Orthorhombic Sc2Co4MgZn from first principles

Sc2Co4MgZn was built from ScCo2Zn (Cmcm) by replacing 50% of the Zn by Mg in an ordered pattern.

We optimised the atoms and lattice with plane-wave PBEsol, keeping the symmetry. For comparison we relaxed it with the hybrid HSE06, the machine-learned potential MACE-MPA-0 and r2SCAN.

Computing times, on virtual CPUs of a shared AMD EPYC server
Method | k-points | One run
PBEsol | 9×9×9 | 2 min on 1 CPU
r2SCAN | 9×9×9 | 1.8 min on 1 CPU
HSE06 | 7×7×7 | 91 s on 6 CPUs
MACE-MPA-0 | n/a | under 1 s on 1 CPU
One run is the wall time to compute the 8-atom cell from scratch, at fixed geometry with those k-points, plus any analysis of its bands, orbitals and charges, which differs between methods.

The properties listed below are for a state with no moment on Co. HSE06 tends to make a metal's bands too wide and its moments too large, so a GGA is often nearer to measurement. The density of states is a broadened average over interpolated bands, and can be 20% or more from the value at the Fermi level itself.

Property | PBEsol | HSE06 | MACE-MPA-0 | r2SCAN
Formation energy (eV/atom) | −0.124 | 0.102 | −0.128 | −0.002
Volume per atom (Å³) | 13.21 | 13.46 | 13.97 | 13.45
Bulk modulus (GPa) | 135 | n/a | 120 | 132
Density of states within 0.4 eV of E_F (states/eV per atom) | 1.01 | 0.41 | n/a | 0.73
Shear modulus (GPa) | 63 | n/a | 51 | 66
Debye temperature from elasticity (K) | 436 | n/a | 396 | 449

It has no band gap in PBEsol, and the states at the Fermi level are mainly Co d. It has none in HSE06 either.

At 0 K, PBEsol finds no imaginary vibration at the zone centre. Its PBEsol energy of mixing from ScCo2Zn and ScCo2Mg in the Cmcm structure is +12 meV/atom.

data_Sc2Co4MgZn
_symmetry_space_group_name_H-M 'Amm2'
_symmetry_Int_Tables_number 38
_cell_length_a 4.25
_cell_length_b 5.909
_cell_length_c 8.416
_cell_angle_alpha 90
_cell_angle_beta 90
_cell_angle_gamma 90
loop_
_atom_site_label
_atom_site_fract_x
_atom_site_fract_y
_atom_site_fract_z
Sc1 0 0 0.8609
Sc2 0.5 0 0.1341
Co1 0 0.2547 0.1156
Co2 0.5 0.2503 0.3856
Mg1 0 0 0.3732
Zn1 0.5 0 0.6293